Hexagonal Zr3Pt2RhZn3 from first principles

This crystal was derived from Zr3Pt2PdZn3 (P-62m) by replacing Pd by Rh.

The geometry is from r2SCAN (our DFT code, 500 eV cutoff) under symmetry constraints. Single-point runs followed with the hybrid HSE06 (our DFT code). Values from PBEsol (our DFT code) and the machine-learned potential PET-OMAD-S follow a separate relaxation.

Computing times, on virtual CPUs of a shared AMD EPYC server
Method | k-points | One run
r2SCAN (our DFT code) | 5×5×9 | 50 s on 1 CPU
r2SCAN (VASP) | 5×5×9 | not given
PBEsol (our DFT code) | 5×5×9 | 34 s on 1 CPU
OFR2 (VASP) | 5×5×9 | not given
r2SCAN+SOC (our DFT code) | 5×5×9 | 1.9 min on 1 CPU
HSE06 (our DFT code) | 5×5×9 | 77 s on 6 CPUs
HISS (our DFT code) | 5×5×9 | 90 s on 6 CPUs
PET-OMAD-S | n/a | under 1 s on 1 CPU
PBEsol+DMFT (w2dynamics) | 12×6×6 | not given
One run is the wall time to compute the 9-atom cell from scratch, at fixed geometry with those k-points, plus any analysis of its bands, orbitals and charges, which differs between methods. DMFT's k-points and times are for primitive cells, which can have fewer atoms, and one run covers its bands and all the iterations of its loop.

HSE06 tends to make a metal's bands too wide and its moments too large, so a GGA is often nearer to measurement. The density of states is a broadened average over interpolated bands, and can be 20% or more from the value at the Fermi level itself.

Hexagonal, P-62m (No. 189), with a = 7.242 Å, c = 3.391 Å
Zn 3g (0, 0.2715, 1/2)
Zr 3f (0, 0.6112, 0)
Rh 1a (0, 0, 0)
Pt 2d (1/3, 2/3, 1/2)

Property | r2SCAN | HSE06 | PBEsol | PET-OMAD-S
Formation energy (eV/atom) | −0.824 | n/a | −0.757 | −0.782
Volume per atom (Å³) | 17.11 | n/a | 16.71 | 16.67
Bulk modulus (GPa) | n/a | n/a | 155 | 150
Density of states at E_F (states/eV per atom) | 0.64 | 0.51 | 0.66 | n/a
Shear modulus (GPa) | n/a | n/a | 45 | 57
Debye temperature from elasticity (K) | n/a | n/a | 270 | 303
Highest phonon at Γ (cm⁻¹) | n/a | n/a | 217 | 223

It has no band gap in r2SCAN. It has none in HSE06 or HISS either. Dynamical mean-field theory (PBEsol+DMFT in w2dynamics; U = 4.5 eV and J = 0.67 eV on Rh d) describes the paramagnet at 600 K. Such results depend on U and J. The paramagnet is a Fermi liquid. It has a mass enhancement of 1.0 and no large unscreened d moment.

At 0 K, PBEsol finds an imaginary vibration in a supercell of 144 atoms, which may only come from too few k-points.